Monoclinic CdBiS2Cl from first principles

The starting structure is a calculated one from the Open Quantum Materials Database.

Our DFT code relaxed the cell in HSE06, with our DFT code's soft PAW datasets, plane waves to 420 eV, Gaussian smearing of 0.02 eV. That geometry also served for MS-PBEl (VASP). A copy was also relaxed with r2SCAN (our DFT code) and the machine-learned potential PET-OMAD-S.

Computing times, on virtual CPUs of a shared Intel Xeon server
Method | k-points | One run
HSE06 (our DFT code) | 6×6×3 | 86 s on 4 CPUs
HSE06 (VASP) | 4×4×2 | not given
r2SCAN (our DFT code) | 6×6×3 | 2 min on 1 CPU
MS-PBEl (VASP) | 6×6×3 | not given
r2SCAN+D3(BJ) (our DFT code) | 6×6×3 | 62 s on 1 CPU
PET-OMAD-S | n/a | under 1 s on 1 CPU
One run is the wall time to compute the 10-atom cell from scratch, at fixed geometry with those k-points, plus any analysis of its bands, orbitals and charges, which differs between methods. Semilocal runs correct the energies, forces and stresses of HSE06 (VASP) for a coarse k-mesh, and a single run's time leaves them out.

Spin-orbit coupling is left out of the properties listed below, though the crystal holds Bi. The formation energy's elemental references include the S8 molecule. MS-PBEl is a meta-GGA “made simple”, meant for molecules on metals. MS-PBEl typically makes a semiconductor's gap 0.7 eV too narrow.

The crystal is monoclinic (C2/m). Its primitive cell in extended XYZ format, in Å:
10
Lattice="6.4779 -1.9891 0.0238 6.4779 1.9891 0.0238 -0.0567 0 9.5268" pbc="T T T"
S 1.061 0 7.173
S 11.838 0 2.402
S 4.561 0 9.054
S 8.338 0 0.52
Cl 4.764 0 5.465
Cl 8.135 0 4.109
Cd 0 0 0
Cd -0.028 0 4.763
Bi 3.606 0 1.904
Bi 9.293 0 7.67

Bi has 5 S at 2.58 to 3.00 Å.

Property | HSE06 | r2SCAN | PET-OMAD-S | MS-PBEl
Band gap (eV) | 2.61 | 2.16 | n/a | 2.05
Formation energy (eV/atom) | −0.717 | −0.822 | −0.676 | n/a
Volume per atom (Å³) | 24.55 | 24.31 | 23.27 | n/a
Bulk modulus (GPa) | n/a | n/a | 43 | n/a
Harmonic-mean electron mass (m_e) | n/a | 0.374 | n/a | 0.368
Harmonic-mean hole mass (m_e) | n/a | 0.93 | n/a | 0.92

In HSE06 the gap is direct; the valence edge is mainly S p.

A sample of this composition has been made, with a cell that fits Pnma (Wang et al., 2006).

At 0 K, PBEsol in our DFT code finds no imaginary vibration at the zone centre.